Relaxed structures: TiTa2Te4

Films of TiTa2Te4 with (110) faces were cut to different thicknesses. Each has the bulk's composition, and bare surfaces. Indices refer to the conventional cell of the ordered crystal (C2/m). The in-plane lattice was held at the bulk's, and all atoms relaxed.

The (110) surface of TiTa2Te4 (C2/m), 3.5 Å film, spin-polarized, relaxed in PBEsol (VASP):
7
Lattice="6.7032 0.0001 0 -3.048 6.9757 0 0 0 15.4873" pbc="T T F"
Te -1.492 5.96 6.276
Te 1.809 2.745 6.493
Ti 0 0.919 7.744
Ta 3.546 4.433 7.719
Ta 0.109 4.381 7.768
Te 1.846 6.07 8.994
Te 5.147 2.854 9.211

The (110) surface of TiTa2Te4 (C2/m), 6.9 Å film, spin-polarized, relaxed in PBEsol (VASP):
14
Lattice="6.7032 0.0001 0 -3.048 6.9757 0 0 0 18.9484" pbc="T T F"
Te -2.015 5.728 6.396
Te 2.125 2.747 6.835
Ta 0.2 4.507 7.525
Ti 0.241 0.995 7.831
Te 1.397 6.818 8.095
Ta 3.121 4.711 8.77
Te 5.364 2.959 9.052
Te -1.709 6.774 9.897
Ta 0.534 5.023 10.179
Te 2.258 2.915 10.853
Ti -0.241 1.763 11.117
Ta 3.455 5.226 11.423
Te 4.579 0.011 12.114
Te -1.033 4.005 12.552

The (110) surface of TiTa2Te4 (C2/m), 10.4 Å film, spin-polarized, relaxed in PBEsol (VASP):
21
Lattice="6.7032 0.0001 0 -3.048 6.9757 0 0 0 22.4094" pbc="T T F"
Te -2.022 5.754 6.42
Te 2.142 2.542 6.785
Ta 0.382 4.512 7.375
Ti 0.215 0.94 7.974
Te 1.321 6.93 7.978
Ta 2.925 4.691 8.51
Te -1.247 3.095 8.985
Te -2.038 6.479 10.023
Ta 0.572 5.146 10.072
Te 2.373 3.22 10.815
Ti 0 1.838 11.205
Te 4.33 0.457 11.594
Ta 3.084 5.506 12.338
Te -1.01 4.173 12.387
Te 1.247 0.582 13.424
Ta 0.73 5.961 13.899
Ti -0.215 2.737 14.436
Te 2.334 3.723 14.431
Ta 3.273 6.14 15.035
Te 4.561 1.135 15.624
Te -1.026 4.898 15.989
